Relaxed structures: Cs2AgIrCl6

Films of Cs2AgIrCl6 with (110) faces were cut to different thicknesses. Each has the bulk's composition, and bare surfaces. The in-plane lattice was held at the bulk's, and all atoms relaxed.

The (110) surface of Cs2AgIrCl6 (Fm-3m), 7.1 Å film, relaxed in HSE06:
20
Lattice="7.291 0 0 0 10.3111 0 0 0 19.8913" pbc="T T F"
Cl 2.007 0 6.528
Cl 5.284 0 6.528
Cs 0 2.35 8.087
Cs 0 7.961 8.087
Ir 3.646 0 8.156
Cl 3.646 2.392 8.152
Cl 3.646 7.919 8.152
Ag 3.646 5.156 8.416
Cl 2.035 0 9.95
Cl 5.256 0 9.95
Cl 1.61 5.156 9.941
Cl 5.681 5.156 9.941
Ag 0 0 11.475
Cl 0 2.764 11.74
Ir 0 5.156 11.735
Cl 0 7.547 11.74
Cs 3.646 2.805 11.804
Cs 3.646 7.506 11.804
Cl 1.639 5.156 13.364
Cl 5.652 5.156 13.364

The (110) surface of Cs2AgIrCl6 (Fm-3m), 7.1 Å film, relaxed in PBEsol:
20
Lattice="7.1054 0 0 0 10.0485 0 0 0 19.8913" pbc="T T F"
Cl 1.922 0 6.526
Cl 5.183 0 6.526
Cs 0 2.294 8.148
Cs 0 7.755 8.148
Ir 3.553 0 8.152
Cl 3.553 2.389 8.161
Cl 3.553 7.66 8.161
Ag 3.553 5.024 8.424
Cl 1.974 0 9.945
Cl 5.132 0 9.945
Cl 1.579 5.024 9.946
Cl 5.526 5.024 9.946
Ag 0 0 11.467
Cl 0 2.636 11.731
Cs 3.553 2.731 11.743
Ir 0 5.024 11.739
Cs 3.553 7.318 11.743
Cl 0 7.413 11.731
Cl 1.63 5.024 13.366
Cl 5.475 5.024 13.366

The (110) surface of Cs2AgIrCl6 (Fm-3m), 7.1 Å film, relaxed in r2SCAN:
20
Lattice="7.2226 0 0 0 10.2142 0 0 0 19.8913" pbc="T T F"
Cl 1.964 0 6.499
Cl 5.259 0 6.499
Ir 3.611 0 8.132
Cs 0 2.353 8.116
Cl 3.611 2.411 8.141
Cl 3.611 7.803 8.141
Cs 0 7.862 8.116
Ag 3.611 5.107 8.379
Cl 1.99 0 9.929
Cl 5.233 0 9.929
Cl 1.621 5.107 9.962
Cl 5.601 5.107 9.962
Ag 0 0 11.512
Cl 0 2.696 11.75
Cs 3.611 2.754 11.775
Ir 0 5.107 11.759
Cl 0 7.518 11.75
Cs 3.611 7.46 11.775
Cl 1.647 5.107 13.392
Cl 5.575 5.107 13.392

The (110) surface of Cs2AgIrCl6 (Fm-3m), 10.7 Å film, relaxed in HSE06:
30
Lattice="7.291 0 0 0 10.3111 0 0 0 23.4445" pbc="T T F"
Cl 2.009 0 6.428
Cl 5.282 0 6.428
Cs 0 2.313 7.991
Cs 0 7.998 7.991
Ir 3.646 0 8.068
Cl 3.646 2.408 8.055
Cl 3.646 7.903 8.055
Ag 3.646 5.156 8.423
Cl 1.952 0 9.788
Cl 5.339 0 9.788
Cl 1.609 5.156 10
Cl 5.682 5.156 10
Ag 0 0 11.722
Cs 3.646 2.487 11.722
Cl 0 2.797 11.722
Ir 0 5.156 11.722
Cl 0 7.514 11.722
Cs 3.646 7.824 11.722
Cl 1.609 5.156 13.444
Cl 5.682 5.156 13.444
Cl 1.952 0 13.657
Cl 5.339 0 13.657
Ag 3.646 5.156 15.021
Ir 3.646 0 15.377
Cl 3.646 2.408 15.39
Cl 3.646 7.903 15.39
Cs 0 2.313 15.453
Cs 0 7.998 15.453
Cl 2.009 0 17.017
Cl 5.282 0 17.017

The (110) surface of Cs2AgIrCl6 (Fm-3m), 10.7 Å film, relaxed in PBEsol:
30
Lattice="7.1054 0 0 0 10.0485 0 0 0 23.4445" pbc="T T F"
Cl 1.924 0 6.499
Cl 5.181 0 6.499
Ir 3.553 0 8.136
Cs 0 2.278 8.098
Cl 3.553 2.402 8.114
Cl 3.553 7.647 8.114
Cs 0 7.771 8.098
Ag 3.553 5.024 8.44
Cl 1.882 0 9.855
Cl 5.224 0 9.855
Cl 1.593 5.024 10.003
Cl 5.512 5.024 10.003
Ag 0 0 11.722
Cs 3.553 2.456 11.722
Cl 0 2.671 11.722
Ir 0 5.024 11.722
Cl 0 7.378 11.722
Cs 3.553 7.592 11.722
Cl 1.593 5.024 13.441
Cl 5.512 5.024 13.441
Cl 1.882 0 13.59
Cl 5.224 0 13.59
Ag 3.553 5.024 15.005
Ir 3.553 0 15.309
Cs 0 2.278 15.346
Cl 3.553 2.402 15.33
Cl 3.553 7.647 15.33
Cs 0 7.771 15.346
Cl 1.924 0 16.946
Cl 5.181 0 16.946

The (110) surface of Cs2AgIrCl6 (Fm-3m), 10.7 Å film, relaxed in r2SCAN:
30
Lattice="7.2226 0 0 0 10.2142 0 0 0 23.4445" pbc="T T F"
Cl 1.966 0 6.437
Cl 5.257 0 6.437
Cs 0 2.329 8.048
Cs 0 7.885 8.048
Ir 3.611 0 8.08
Cl 3.611 2.427 8.077
Cl 3.611 7.787 8.077
Ag 3.611 5.107 8.377
Cl 1.918 0 9.816
Cl 5.304 0 9.816
Cl 1.626 5.107 10.002
Cl 5.597 5.107 10.002
Ag 0 0 11.722
Cs 3.611 2.493 11.722
Cl 0 2.735 11.722
Ir 0 5.107 11.722
Cl 0 7.479 11.722
Cs 3.611 7.721 11.722
Cl 1.626 5.107 13.442
Cl 5.597 5.107 13.442
Cl 1.918 0 13.628
Cl 5.304 0 13.628
Ag 3.611 5.107 15.067
Ir 3.611 0 15.364
Cs 0 2.329 15.397
Cl 3.611 2.427 15.368
Cl 3.611 7.787 15.368
Cs 0 7.885 15.397
Cl 1.966 0 17.007
Cl 5.257 0 17.007

The (110) surface of Cs2AgIrCl6 (Fm-3m), 14.2 Å film, relaxed in HSE06:
40
Lattice="7.291 0 0 0 10.3111 0 0 0 26.9977" pbc="T T F"
Cl 2.01 0 6.397
Cl 5.281 0 6.397
Ir 3.646 0 8.036
Cs 0 2.32 7.951
Cl 3.646 2.404 8.02
Cl 3.646 7.908 8.02
Cs 0 7.991 7.951
Ag 3.646 5.156 8.367
Cl 1.955 0 9.764
Cl 5.336 0 9.764
Cl 1.606 5.156 9.921
Cl 5.685 5.156 9.921
Ag 0 0 11.645
Cs 3.646 2.539 11.674
Cl 0 2.791 11.654
Ir 0 5.156 11.657
Cl 0 7.52 11.654
Cs 3.646 7.772 11.674
Cl 1.677 5.156 13.315
Cl 5.614 5.156 13.315
Cl 1.968 0 13.683
Cl 5.323 0 13.683
Ir 3.646 0 15.34
Cl 3.646 2.364 15.344
Cs 0 2.616 15.324
Cs 0 7.695 15.324
Cl 3.646 7.947 15.344
Ag 3.646 5.156 15.352
Cl 2.04 0 17.077
Cl 5.251 0 17.077
Cl 1.69 5.156 17.233
Cl 5.601 5.156 17.233
Ag 0 0 18.63
Cl 0 2.752 18.977
Cs 3.646 2.835 19.046
Ir 0 5.156 18.962
Cs 3.646 7.476 19.046
Cl 0 7.559 18.977
Cl 1.635 5.156 20.601
Cl 5.656 5.156 20.601

The (110) surface of Cs2AgIrCl6 (Fm-3m), 14.2 Å film, relaxed in PBEsol:
40
Lattice="7.1054 0 0 0 10.0485 0 0 0 26.9977" pbc="T T F"
Cl 1.926 0 6.507
Cl 5.18 0 6.507
Ir 3.553 0 8.144
Cs 0 2.284 8.101
Cl 3.553 2.399 8.12
Cl 3.553 7.65 8.12
Cs 0 7.765 8.101
Ag 3.553 5.024 8.445
Cl 1.881 0 9.866
Cl 5.225 0 9.866
Cl 1.588 5.024 9.992
Cl 5.517 5.024 9.992
Ag 0 0 11.714
Cs 3.553 2.491 11.706
Cl 0 2.667 11.707
Ir 0 5.024 11.724
Cl 0 7.381 11.707
Cs 3.553 7.558 11.706
Cl 1.671 5.024 13.38
Cl 5.434 5.024 13.38
Cl 1.882 0 13.618
Cl 5.224 0 13.618
Ir 3.553 0 15.274
Cl 3.553 2.357 15.29
Cs 0 2.534 15.292
Ag 3.553 5.024 15.284
Cs 0 7.515 15.292
Cl 3.553 7.692 15.29
Cl 1.965 0 17.006
Cl 5.141 0 17.006
Cl 1.672 5.024 17.132
Cl 5.433 5.024 17.132
Ag 0 0 18.553
Cl 0 2.625 18.878
Cs 3.553 2.74 18.896
Ir 0 5.024 18.854
Cs 3.553 7.308 18.896
Cl 0 7.423 18.878
Cl 1.627 5.024 20.49
Cl 5.478 5.024 20.49

The (110) surface of Cs2AgIrCl6 (Fm-3m), 14.2 Å film, relaxed in r2SCAN:
40
Lattice="7.2226 0 0 0 10.2142 0 0 0 26.9977" pbc="T T F"
Cl 1.967 0 6.42
Cl 5.255 0 6.42
Cs 0 2.335 8.022
Cs 0 7.879 8.022
Ir 3.611 0 8.062
Cl 3.611 2.424 8.054
Cl 3.611 7.791 8.054
Ag 3.611 5.107 8.346
Cl 1.919 0 9.804
Cl 5.304 0 9.804
Cl 1.623 5.107 9.955
Cl 5.6 5.107 9.955
Ag 0 0 11.685
Cs 3.611 2.529 11.684
Cl 0 2.73 11.677
Ir 0 5.107 11.689
Cl 0 7.484 11.677
Cs 3.611 7.686 11.684
Cl 1.686 5.107 13.358
Cl 5.537 5.107 13.358
Cl 1.926 0 13.64
Cl 5.297 0 13.64
Ir 3.611 0 15.309
Cl 3.611 2.377 15.321
Cs 0 2.578 15.314
Ag 3.611 5.107 15.313
Cs 0 7.636 15.314
Cl 3.611 7.837 15.321
Cl 1.988 0 17.043
Cl 5.234 0 17.043
Cl 1.693 5.107 17.194
Cl 5.53 5.107 17.194
Ag 0 0 18.651
Cl 0 2.683 18.944
Ir 0 5.107 18.936
Cl 0 7.531 18.944
Cs 3.611 2.772 18.975
Cs 3.611 7.442 18.975
Cl 1.644 5.107 20.578
Cl 5.578 5.107 20.578
